Relaxed structures: TiNbS4

In TiNbS4, one S atom in 16 (next to 2 Nb and 1 Ti) was replaced by N, P or Cl. All runs used one cell of 24 atoms, in which the atoms and the lattice relaxed.

N substituting for S (next to 2 Nb and 1 Ti) in TiNbS4 (Cmmm), 1 in 16, relaxed in PBEsol:
{"group": "Imm2", "cell": {"a": 8.262, "b": 13.27, "c": 8.341}, "sites": [["N", "2b", 0, 0.5, 0.6746], ["Nb", "4d", 0, 0.1214, 0.504], ["Nb", "4d", 0, 0.3831, 0.5173], ["S", "2a", 0, 0, 0.2945], ["S", "2a", 0, 0, 0.7154], ["S", "2b", 0, 0.5, 0.3039], ["S", "4d", 0, 0.2466, 0.7116], ["S", "4d", 0, 0.2545, 0.3032], ["S", "8e", 0.1978, 0.3798, 0.99], ["S", "8e", 0.2001, 0.1266, 0.0121], ["Ti", "2a", 0, 0, 0.0063], ["Ti", "2b", 0, 0.5, 0.9035], ["Ti", "4d", 0, 0.2525, 0.0108]]}

P substituting for S (next to 2 Nb and 1 Ti) in TiNbS4 (Cmmm), 1 in 16, relaxed in PBEsol:
{"group": "Imm2", "cell": {"a": 8.317, "b": 13.266, "c": 8.452}, "sites": [["Nb", "4d", 0, 0.1293, 0.4992], ["Nb", "4d", 0, 0.378, 0.4989], ["P", "2b", 0, 0.5, 0.7102], ["S", "2a", 0, 0, 0.2968], ["S", "2a", 0, 0, 0.7039], ["S", "2b", 0, 0.5, 0.2929], ["S", "4d", 0, 0.2496, 0.2922], ["S", "4d", 0, 0.2512, 0.7073], ["S", "8e", 0.2001, 0.3748, 0.9977], ["S", "8e", 0.2004, 0.124, 0.0024], ["Ti", "2a", 0, 0, 0.9961], ["Ti", "2b", 0, 0.5, 0.0023], ["Ti", "4d", 0, 0.2488, 0.0011]]}

Cl substituting for S (next to 2 Nb and 1 Ti) in TiNbS4 (Cmmm), 1 in 16, relaxed in PBEsol:
{"group": "Imm2", "cell": {"a": 8.263, "b": 13.327, "c": 8.522}, "sites": [["Cl", "2b", 0, 0.5, 0.6929], ["Nb", "4d", 0, 0.1159, 0.4999], ["Nb", "4d", 0, 0.3539, 0.4932], ["S", "2a", 0, 0, 0.2877], ["S", "2a", 0, 0, 0.7114], ["S", "2b", 0, 0.5, 0.311], ["S", "4d", 0, 0.2437, 0.2886], ["S", "4d", 0, 0.2457, 0.7069], ["S", "8e", 0.1992, 0.3758, 0.9998], ["S", "8e", 0.2027, 0.1248, 0.9994], ["Ti", "2a", 0, 0, 0.0007], ["Ti", "2b", 0, 0.5, 0.0318], ["Ti", "4d", 0, 0.2498, 0.995]]}
